Orthorhombic IrCo5Al6 from first principles

The starting structure is a calculated one from the Alexandria database (agm006109220).

We optimised the atoms and lattice with plane-wave PBEsol, keeping the symmetry. For comparison we relaxed it with the hybrid HSE06, the machine-learned potential SevenNet-l3i5 and r2SCAN.

Computing times, on virtual CPUs of a shared AMD EPYC server
Method | k-points | One run
PBEsol | 8×8×5 | 38 s on 1 CPU
r2SCAN | 8×8×5 | 40 s on 1 CPU
HSE06 | 8×8×5 | 44 s on 8 CPUs
SevenNet-l3i5 | n/a | under 1 s on 1 CPU
PBEsol+DMFT (w2dynamics) | 10×6×10 | not given
One run is the wall time to compute the 12-atom cell from scratch, at fixed geometry with those k-points, plus any analysis of its bands, orbitals and charges, which differs between methods. DMFT's k-points and times are for primitive cells, which can have fewer atoms, and one run covers its bands and all the iterations of its loop.

The properties listed below are for a state with no moment on Co. HSE06 tends to make a metal's bands too wide and its moments too large, so a GGA is often nearer to measurement. The density of states is a broadened average over interpolated bands, and can be 20% or more from the value at the Fermi level itself.

{"space_group": "Cmmm (No. 65)", "abc_angstrom": [4.041, 12.117, 5.715], "angles": [90, 90, 90], "sites": [["Al", "4l", 0, 0.5, 0.24], ["Al", "8n", 0, 0.1703, 0.2462], ["Co", "2a", 0, 0, 0], ["Co", "4i", 0, 0.3333, 0], ["Co", "4j", 0, 0.3332, 0.5], ["Ir", "2d", 0, 0, 0.5]]}

At 0 K, PBEsol finds no imaginary vibration at the zone centre.

Property | PBEsol | HSE06 | SevenNet-l3i5 | r2SCAN
Formation energy (eV/atom) | −0.665 | −0.575 | −0.703 | −0.621
Volume per atom (Å³) | 11.66 | 11.54 | 12.02 | 11.68
Bulk modulus (GPa) | 202 | n/a | 202 | 206
Density of states within 0.4 eV of E_F (states/eV per atom) | 0.45 | 0.25 | n/a | 0.42
Shear modulus (GPa) | 119 | n/a | 81 | 132
Debye temperature from elasticity (K) | 573 | n/a | 481 | 603
Highest phonon at Γ (cm⁻¹) | 432 | n/a | 390 | 441

It has no band gap in PBEsol, and the states at the Fermi level are mainly Co d. It has none in HSE06 either. Dynamical mean-field theory (PBEsol+DMFT in w2dynamics; U = 7.3 eV and J = 0.88 eV on Co d) describes the paramagnet at 600 K. Such results depend on U and J. The paramagnet is a Fermi liquid. It has a mass enhancement of 1.4 and no large unscreened d moment.